Relaxed structures: InGa3O6

The Ga and In atoms of InGa3O6 were arranged in different patterns on the sites that they share. All patterns used one cell of 20 atoms with 8 of these sites, and the atoms and the lattice relaxed.

InGa3O6 (R32), relaxed in PBEsol (VASP):
{"group": "R32", "cell": {"a": 5.136, "c": 27.458}, "sites": [["Ga", "6c", 0, 0, 0.1971], ["Ga", "6c", 0, 0, 0.303], ["Ga", "6c", 0, 0, 0.449], ["In", "6c", 0, 0, 0.0564], ["O", "9d", 0, 0.681, 0], ["O", "9e", 0, 0.6941, 0.5], ["O", "18f", 0.0281, 0.3035, 0.2481]]}
